Crystal record: NbTi2TeSe5 (Cm)

This crystal was built from NbTi2Te6 (C2/m) by replacing 83.3% of the Te by Se in an ordered pattern.

Our DFT code relaxed the cell in r2SCAN+rVV10, with our DFT code's soft PAW datasets, plane waves to 500 eV, Gaussian smearing of 0.1 eV. That geometry also served for the hybrid HSE06 (our DFT code). A copy was also relaxed with rVV10 (our DFT code).

Computing times, on virtual CPUs of a shared AMD EPYC server
Method | k-points | One run
r2SCAN+rVV10 (our DFT code) | 9×4×9 | 1.9 min on 2 CPUs
r2SCAN+rVV10 (VASP) | 9×4×9 | not given
rVV10 (our DFT code) | 9×4×9 | 2.2 min on 1 CPU
r2SCAN+SOC (our DFT code) | 9×4×9 | 2.3 min on 6 CPUs
HSE06 (our DFT code) | 9×4×9 | 94 s on 12 CPUs
One run is the wall time to compute the 9-atom cell from scratch, at fixed geometry with those k-points, plus any analysis of its bands, orbitals and charges, which differs between methods.

HSE06 tends to make a metal's bands too wide and its moments too large, so a GGA is often nearer to measurement. The density of states is a broadened average over interpolated bands, and can be 20% or more from the value at the Fermi level itself.

The crystal is monoclinic (Cm). Its primitive cell in POSCAR format:
NbTi2TeSe5
1.0
0 3.5415 0
-2.7622 0 7.1477
8.3113 -1.7708 0.2476
Ti Nb Se Te
2 1 5 1
Direct
0.3333 0.6785 0.6666
0.6621 0.3319 0.3242
0.0005 0.003 0.0011
0.1639 0.0895 0.3277
0.8344 0.9131 0.6687
0.1707 0.5764 0.3414
0.4971 0.7528 0.9941
0.5014 0.2522 0.0028
0.8367 0.4026 0.6734

Formation energy (eV/atom): r2SCAN+rVV10 gives −1.098, rVV10 gives −0.890
Volume per atom (Å³): r2SCAN+rVV10 gives 23.65, rVV10 gives 24.18
Density of states within 0.4 eV of E_F (states/eV per atom): r2SCAN+rVV10 gives 0.47, HSE06 gives 0.37, rVV10 gives 0.54

It has no band gap in r2SCAN+rVV10, and the states at the Fermi level are mainly Ti d and Nb d. It has none in HSE06 either.

Its r2SCAN+rVV10 energy of mixing from NbTi2Te6 and NbTi2Se6 in the C2/m structure is +4 meV/atom.